Trigonal ZrV5O3 from first principles

ZrV5O3 was built from Ti2O (P-3m1) by replacing 16.7% of the Ti by Zr in an ordered pattern, then replacing Ti by Ag, then replacing Ag by V.

Structure relaxed by r2SCAN in our DFT code. Also run on that structure: optB88-vdW+SOC (VASP). Relaxed separately: PBEsol (our DFT code).

Computing times, on virtual CPUs of a shared AMD EPYC server
Method | k-points | One run
r2SCAN (our DFT code) | 6×7×7 | 38 s on 1 CPU
PBEsol (our DFT code) | 6×7×7 | 23 s on 1 CPU
optB88-vdW+SOC (VASP) | 6×7×7 | not given
r2SCAN (our DFT code, second run) | 6×7×7 | 33 s on 1 CPU
RPA@r2SCAN (VASP) | n/a | not given
PBEsol+DMFT (w2dynamics) | 10×10×8 | not given
One run is the wall time to compute the 9-atom cell from scratch, at fixed geometry with those k-points, plus any analysis of its bands, orbitals and charges, which differs between methods. The RPA's time for a cell covers about twenty starts of its program, on the primitive cell and several k-meshes, which count as one run. DMFT's k-points and times are for primitive cells, which can have fewer atoms, and one run covers its bands and all the iterations of its loop.

The density of states is a broadened average over interpolated bands, and can be 20% or more from the value at the Fermi level itself.

{"space_group": "P31m (No. 157)", "abc_angstrom": [4.811, 4.811, 5.097], "angles": [90, 90, 120], "sites": [["O", "3c", 0, 0.3398, 0.9908], ["Zr", "1a", 0, 0, 0.28], ["V", "2b", 0.3333, 0.6667, 0.2758], ["V", "3c", 0, 0.6545, 0.732]]}

At 0 K, r2SCAN finds no imaginary vibration at the zone centre, though PBEsol finds it unstable against strain. The RPA's numerical error is about 5 meV per atom in a crystal with a clear gap and 15 in one without, or at times three times that, so it doesn't resolve smaller differences. In RPA@r2SCAN (VASP), at the r2SCAN geometry, this crystal's formation energy from the elements is −1.350 eV/atom.

Property | Method and value
Formation energy (eV/atom) | r2SCAN gives −1.347, PBEsol gives −1.271
Volume per atom (Å³) | r2SCAN gives 11.35, PBEsol gives 11.14
Density of states at E_F (states/eV per atom) | r2SCAN gives 0.77, PBEsol gives 0.84, optB88-vdW+SOC gives 0.84
Highest phonon at Γ (cm⁻¹) | r2SCAN gives 562, PBEsol gives 570

It has no band gap in r2SCAN, and the states at the Fermi level are mainly V d. The machine-learned potential PET-OMat-S disagrees on the volume per atom, giving 13.93 Å³. VdW-DF2 in the program VASP disagrees on the volume per atom, giving 12.24 Å³. Dynamical mean-field theory (PBEsol+DMFT in w2dynamics; U = 5.8 eV and J = 0.64 eV on V d; a static U of 8 eV on O p) describes the paramagnet at 600 K. Such results depend on U and J, and some true Mott insulators stay metals. The paramagnet is a Fermi liquid. It has a mass enhancement of 1.7 and no large unscreened d moment.